AgPbSb (F-43m)

AgPbSb was built from AgSnSb (F-43m) by replacing Sn by Pb.

VASP relaxed the cell in PBEsol, with PBE PAW potentials (Ag, Sb, Pb_d), a 500 eV cutoff, Gaussian smearing of 0.1 eV. A copy was also relaxed with the machine-learned potential PET-OMAD-S.

Computing times, on virtual CPUs of a shared Intel Xeon server
Method | k-points | One run
PBEsol (VASP) | 9×9×9 | 24 s on 1 CPU
r2SCAN (VASP) | 9×9×9 | 2.1 min on 1 CPU
HSE06 (VASP) | 8×8×8 | 8 min on 6 CPUs
PET-OMAD-S | n/a | under 1 s on 1 CPU
One run is the wall time to compute the 3-atom cell from scratch, at fixed geometry with those k-points, plus any analysis of its bands, orbitals and charges, which differs between methods. HSE06 (VASP) takes its exact exchange from every second k-point along each axis.

The thermal expansion is from quasi-harmonic theory to first order, for the perfect crystal. Against 74 measured crystals, r2SCAN's mean coefficient was typically 10% off, and one time in ten 30% or more. PBEsol's was no worse, at 9% and 21%. The phonons were computed in supercells, with k-meshes of their own. The learned potential's expansion is only a rough guide: typically 10% off PBEsol's, and at times a third or more. The heat capacity is that of harmonic phonons and any free electrons at the static lattice, with the work of expansion. Against 65 measured crystals, the heat capacity in r2SCAN or PBEsol was typically 1.5% off, and one time in ten 5% or more.

The crystal is cubic (F-43m). Its primitive cell in POSCAR format:
AgPbSb
1.0
0 3.4164 3.4164
3.4164 0 3.4164
3.4164 3.4164 0
Ag Pb Sb
1 1 1
Direct
0 0 0
0.75 0.75 0.75
0.25 0.25 0.25

Property | Method and value
Formation energy (eV/atom) | PBEsol gives 0.030, PET-OMAD-S gives 0.057
Volume per atom (Å³) | PBEsol gives 26.58, PET-OMAD-S gives 26.72
Mean linear thermal expansion coefficient at 300 K (10⁻⁶/K) | PBEsol gives 18.7, PET-OMAD-S gives 10.8
Heat capacity at constant pressure at 300 K (J/(K·mol of atoms)) | PBEsol gives 25.6, PET-OMAD-S gives 24.9

It has no band gap in PBEsol. It has none in HSE06 either. r2SCAN in the program VASP disagrees on the mean linear thermal expansion coefficient at 300 K, giving 24.7 × 10⁻⁶/K. Local-orbital optB88-vdW in the program SIESTA disagrees on the volume per atom, giving 28.83 Å³.

At 0 K, PBEsol finds no imaginary vibration at the zone centre. In PBEsol it is unstable against its elements.